Relaxed structures: Ga3AlN4

In Ga3AlN4, one Al atom in 4 was replaced by Mn or Pb. All runs used one cell of 32 atoms, in which the atoms and the lattice relaxed.

Mn substituting for Al in Ga3AlN4 (Pm), 1 in 4, spin-polarized, relaxed in PBEsol (VASP):
32
Lattice="-5.1131 0 -5.4328 5.1822 0 -5.4977 5.1477 -6.3733 -0.0324" pbc="T T T"
N 2.012 -1.59 -10.062
N 4.577 -6.368 -9.143
Ga 2.619 -3.186 -9.125
N 2.017 -6.367 -7.256
Ga 5.189 -6.372 -7.299
Ga 0.058 -3.169 -7.291
N 2.017 -3.193 -7.256
Ga 5.189 -3.188 -7.299
N 2.008 -0.073 -7.258
Mn 7.748 -4.78 -6.453
Al 2.598 -4.78 -6.394
N 4.505 -4.78 -6.411
N -0.637 -1.593 -6.382
Al 2.614 -1.619 -6.382
N 4.511 -1.594 -6.414
Al -2.533 -1.568 -6.35
Ga 0.014 -4.78 -4.57
N 1.974 -4.78 -4.593
Ga 5.146 -4.78 -4.576
N 7.072 -4.78 -4.588
Ga 0.027 -1.599 -4.561
N 1.977 -1.596 -4.597
Ga 5.175 -1.588 -4.594
N 4.534 -3.173 -3.681
Ga 2.585 -0.001 -3.659
N -0.605 -3.192 -3.646
Ga 2.591 -3.182 -3.647
Ga -2.557 -0.005 -3.615
N -0.613 -0.013 -3.648
N 1.973 -3.113 -1.793
Ga 0.023 -0.018 -1.826
N 4.51 -4.78 -1.006

Pb substituting for Al in Ga3AlN4 (Pm), 1 in 4, spin-polarized, relaxed in PBEsol (VASP):
32
Lattice="-5.22 0 -5.5462 5.215 0 -5.5415 5.2175 -6.4125 0.0023" pbc="T T T"
N 1.956 -1.643 -10.235
N 4.555 -6.404 -9.263
Ga 2.595 -3.186 -9.197
N 1.844 -0.255 -7.511
Ga 0.077 -3.167 -7.4
Ga 5.135 -3.171 -7.399
Ga -0.082 -0.035 -7.402
N 2.041 -6.41 -7.325
N 2.041 -3.208 -7.325
N -0.336 -4.809 -6.472
Al 2.591 -4.809 -6.453
N 4.537 -4.809 -6.459
Pb 7.832 -4.809 -6.478
Al -2.621 -1.577 -6.477
N -0.716 -1.634 -6.464
Al 2.596 -1.629 -6.475
N 4.501 -1.572 -6.462
N 1.958 -1.564 -4.691
Ga 0.071 -4.809 -4.584
N 2.034 -4.809 -4.614
Ga 5.136 -4.809 -4.574
Ga -0.01 -1.61 -4.638
Ga 5.208 -1.597 -4.635
N 7.061 -4.809 -4.368
N -0.66 -3.215 -3.721
N 4.559 -3.174 -3.673
Ga 2.599 -3.148 -3.734
Ga -2.619 -0.058 -3.737
N -0.658 -0.032 -3.675
Ga 2.597 -0.021 -3.653
N 1.846 -2.951 -1.967
Ga 0.08 -0.039 -1.856
